Crystal record: VMoB2 (Amm2)

This crystal was modelled from VB (Cmcm) by making a 1 + 1 superlattice of V and Ti (001) planes, then replacing Ti by Mo.

r2SCAN: meta-GGA DFT (VASP), gave the structure
RPA@r2SCAN: random-phase approximation (VASP), at the r2SCAN geometry
PET-OMat-S: machine-learned potential, relaxed for itself

Computing times, on virtual CPUs of a shared Intel Xeon server
Method | k-points | One run
r2SCAN (VASP) | 13×13×13 | not given
r2SCAN (GPAW) | 13×13×13 | 6.1 min on 2 CPUs
r2SCAN+rVV10 (VASP) | 13×13×13 | not given
TM (VASP) | 13×13×13 | not given
RPA@r2SCAN (VASP) | n/a | not given
PET-OMat-S | n/a | under 1 s on 1 CPU
One run is the wall time to compute the 4-atom cell from scratch, at fixed geometry with those k-points, plus any analysis of its bands, orbitals and charges, which differs between methods. The RPA's time for a cell covers about twenty starts of its program, on the primitive cell and several k-meshes, which count as one run.

The RPA's numerical error is about 5 meV per atom in a crystal with a clear gap and 15 in one without, or at times three times that, so it doesn't resolve smaller differences. The Fermi velocity is from interpolated bands, which at times puts it 10 to 20% too low. The density of states is a broadened average over interpolated bands, and can be 20% or more from the value at the Fermi level itself.

data_VMoB2
_symmetry_space_group_name_H-M 'Amm2'
_symmetry_Int_Tables_number 38
_cell_length_a 3.024
_cell_length_b 3.102
_cell_length_c 8.253
_cell_angle_alpha 90
_cell_angle_beta 90
_cell_angle_gamma 90
loop_
_atom_site_label
_atom_site_fract_x
_atom_site_fract_y
_atom_site_fract_z
B1 0.5 0 0.4361
B2 0 0 0.5582
Mo1 0.5 0 0.1488
V1 0 0 0.8569

At 0 K, PET-OMat-S finds no imaginary vibration in a supercell of 32 atoms.

Property | Method and value
Formation energy (eV/atom) | r2SCAN gives −0.732, RPA@r2SCAN gives −0.690, PET-OMat-S gives −0.694
Volume per atom (Å³) | r2SCAN gives 9.68, PET-OMat-S gives 9.74
Bulk modulus (GPa) | PET-OMat-S gives 282
Density of states at E_F (states/eV per atom) | r2SCAN gives 0.44
Mean Fermi velocity (10⁵ m/s) | r2SCAN gives 4.6

It has no band gap in r2SCAN, and the states at the Fermi level are mainly V d and Mo d.